Relaxed structures: GeBiTe3

The amount of Si in GeBiTe3 was varied, by putting it in place of one Bi atom in cells of 40 and 20 atoms. In each cell the atoms and the lattice relaxed.

GeBiTe3 (P21/m), relaxed in optB88-vdW (CP2K):
{"group": "P2_1/m", "cell": {"a": 7.341, "b": 4.35, "c": 10.554, "beta": 99.97}, "sites": [["Bi", "2e", 0.1392, 0.25, 0.1791], ["Ge", "2e", 0.3382, 0.25, 0.7722], ["Te", "2e", 0.0207, 0.75, 0.3664], ["Te", "2e", 0.2706, 0.75, 0.9892], ["Te", "2e", 0.4681, 0.75, 0.6336]]}

Si substituting for Bi in GeBiTe3 (P21/m), 12.5% Si, relaxed in r2SCAN+rVV10 (our DFT code):
40
Lattice="-7.1433 8.2935 0.3996 -7.1433 -8.2935 0.3996 5.5458 0 10.1013" pbc="T T T"
Te -1.671 -1.037 0.337
Te -5.287 5.339 0.367
Te -9.107 -5.187 0.647
Te -9.107 3.113 0.647
Te -9.123 -1.037 0.661
Te -12.431 0.881 0.767
Si -6.398 7.257 2.046
Bi -6.407 -5.154 2.216
Bi -6.407 3.081 2.216
Bi -6.455 -1.037 2.258
Ge -2.722 -3.048 2.397
Ge -2.722 0.975 2.397
Ge -9.971 -3.173 2.803
Ge -9.971 1.1 2.803
Te -0.209 0.777 3.498
Te -3.811 -1.037 3.944
Te -7.352 5.444 3.897
Te -3.799 -5.099 3.955
Te -3.799 3.026 3.955
Te -11.298 -1.037 4.078
Te -7.629 -3.112 4.196
Te -7.629 1.039 4.196
Te 2.247 1.056 6.565
Te -1.18 -5.125 6.747
Te -1.18 3.052 6.747
Te -1.193 -1.037 6.769
Te -4.92 -3.102 7.015
Te -4.92 1.029 7.015
Te -4.897 5.164 6.964
Te -8.402 -1.037 7.116
Ge 1.164 -1.037 8.085
Ge 1.181 3.073 8.089
Ge -6.045 -1.037 8.485
Ge -5.962 3.147 8.489
Bi -2.321 -7.224 8.663
Bi -2.325 -3.088 8.745
Bi -2.325 1.014 8.745
Bi -2.321 5.151 8.663
Te 0.395 -3.066 10.313
Te 0.395 0.993 10.313

Si substituting for Bi in GeBiTe3 (P21/m), 12.5% Si, relaxed in rVV10 (our DFT code):
40
Lattice="-7.308 8.5484 0.4471 -7.308 -8.5484 0.4471 5.6003 0 9.9917" pbc="T T T"
Te -1.707 -1.069 0.304
Te -5.412 5.52 0.434
Te -9.318 -5.338 0.665
Te -9.328 -1.069 0.667
Te -9.318 3.201 0.665
Te -12.72 0.892 0.881
Si -6.552 7.48 2.141
Bi -6.568 -5.346 2.303
Bi -6.592 -1.069 2.314
Bi -6.568 3.209 2.303
Ge -2.834 -3.141 2.474
Ge -2.834 1.004 2.474
Ge -10.224 -3.245 2.934
Ge -10.224 1.108 2.934
Te -0.243 0.802 3.585
Te -7.551 5.609 4.032
Te -3.905 -5.285 4.061
Te -3.934 -1.069 4.065
Te -3.905 3.148 4.061
Te -7.768 -3.208 4.303
Te -11.553 -1.069 4.269
Te -7.768 1.07 4.303
Te 2.24 1.081 6.41
Te -1.277 -5.278 6.598
Te -1.277 3.141 6.598
Te -1.266 -1.069 6.66
Te -5.086 -3.202 6.869
Te -5.086 1.065 6.869
Te -5.068 5.33 6.857
Te -8.689 -1.069 7.026
Ge 1.169 3.178 7.942
Ge 1.169 -1.069 7.999
Ge -6.223 -1.069 8.377
Ge -6.139 3.233 8.389
Bi -2.443 -7.44 8.569
Bi -2.45 -3.185 8.64
Bi -2.45 1.048 8.64
Bi -2.443 5.303 8.569
Te 0.316 -3.195 10.277
Te 0.316 1.058 10.277

Si substituting for Bi in GeBiTe3 (P21/m), 12.5% Si, relaxed in optB88-vdW (CP2K):
40
Lattice="-7.3208 8.5589 0.4445 -7.3208 -8.5589 0.4445 5.6213 0 10.1237" pbc="T T T"
Te -1.708 -1.07 0.318
Te -5.424 5.529 0.441
Te -9.326 -5.345 0.663
Te -9.337 -1.07 0.664
Te -9.326 3.205 0.663
Te -12.745 0.89 0.886
Si -6.572 7.489 2.148
Bi -6.579 -5.352 2.304
Bi -6.61 -1.07 2.32
Bi -6.579 3.213 2.304
Ge -2.835 -3.145 2.493
Ge -2.835 1.005 2.493
Ge -10.23 -3.253 2.95
Ge -10.23 1.113 2.95
Te -0.241 0.808 3.6
Te -7.561 5.612 4.045
Te -3.916 -5.292 4.079
Te -3.945 -1.07 4.08
Te -3.916 3.153 4.079
Te -7.776 -3.21 4.318
Te -11.573 -1.07 4.278
Te -7.776 1.07 4.318
Te 2.257 1.09 6.519
Te -1.278 -5.294 6.719
Te -1.278 3.155 6.719
Te -1.269 -1.07 6.768
Te -5.076 -3.205 6.975
Te -5.076 1.065 6.975
Te -5.064 5.33 6.964
Te -8.695 -1.07 7.136
Ge 1.172 -1.07 8.096
Ge 1.172 3.19 8.055
Ge -6.227 -1.07 8.475
Ge -6.149 3.229 8.499
Bi -2.438 -7.452 8.689
Bi -2.438 5.312 8.689
Bi -2.439 -3.189 8.762
Bi -2.439 1.049 8.762
Te 0.327 -3.195 10.406
Te 0.327 1.055 10.406

Si substituting for Bi in GeBiTe3 (P21/m), 25% Si, relaxed in r2SCAN+rVV10 (our DFT code):
20
Lattice="-7.1134 4.1454 0.4196 7.1134 4.1454 -0.4196 1.6328 -4.1454 -10.4014" pbc="T T T"
Te 3.501 1.216 -10.403
Te -0.307 -1.036 -10.215
Te -3.613 0.856 -9.984
Te -0.05 3.109 -10.018
Si 2.366 3.109 -8.667
Bi 2.348 -1.036 -8.596
Ge 5.952 0.979 -8.463
Ge -1.162 1.094 -8.044
Te 4.674 3.109 -7.089
Te 1.361 1.277 -6.874
Te 1.361 4.941 -6.874
Te -2.188 3.109 -6.45
Te 3.796 1.067 -3.855
Te 0.388 -1.036 -3.838
Te 0.446 3.109 -3.685
Te -3.317 1.005 -3.436
Ge 2.779 3.109 -2.294
Ge -4.407 3.109 -1.981
Bi -0.724 1.033 -1.816
Bi -0.724 5.185 -1.816

Si substituting for Bi in GeBiTe3 (P21/m), 25% Si, relaxed in rVV10 (our DFT code):
20
Lattice="-7.2934 4.266 0.3899 7.2934 4.266 -0.3899 1.6367 -4.266 -10.2974" pbc="T T T"
Te 3.548 1.256 -10.297
Te -0.336 -1.067 -10.142
Te -3.745 0.877 -9.907
Te -0.098 3.2 -9.931
Bi 2.375 -1.067 -8.473
Si 2.386 3.2 -8.515
Ge 6.066 1.011 -8.279
Ge -1.227 1.122 -7.889
Te 4.764 3.2 -6.885
Te 1.358 1.289 -6.695
Te 1.358 5.11 -6.695
Te -2.301 3.2 -6.286
Te 0.383 -1.067 -3.944
Te 3.912 1.106 -3.91
Te 0.454 3.2 -3.728
Te -3.381 1.027 -3.52
Ge 2.855 3.2 -2.302
Ge -4.533 3.2 -2.082
Bi -0.746 1.054 -1.85
Bi -0.746 5.345 -1.85

Si substituting for Bi in GeBiTe3 (P21/m), 25% Si, relaxed in optB88-vdW (CP2K):
20
Lattice="-7.2934 4.2666 0.4232 7.2934 4.2666 -0.4232 1.6748 -4.2666 -10.4759" pbc="T T T"
Te 3.584 1.261 -10.463
Te -0.299 -1.067 -10.322
Te -0.05 3.2 -10.097
Te -3.71 0.873 -10.039
Si 2.412 3.2 -8.683
Bi 2.403 -1.067 -8.646
Ge 6.095 1.004 -8.452
Ge -1.199 1.129 -8.029
Te 4.793 3.2 -7.055
Te 1.399 1.293 -6.852
Te 1.399 5.107 -6.852
Te -2.271 3.2 -6.421
Te 0.381 -1.067 -3.953
Te 3.92 1.11 -3.964
Te 0.451 3.2 -3.754
Te -3.374 1.023 -3.541
Ge 2.864 3.2 -2.344
Ge -4.513 3.2 -2.094
Bi -0.739 1.06 -1.863
Bi -0.739 5.34 -1.863
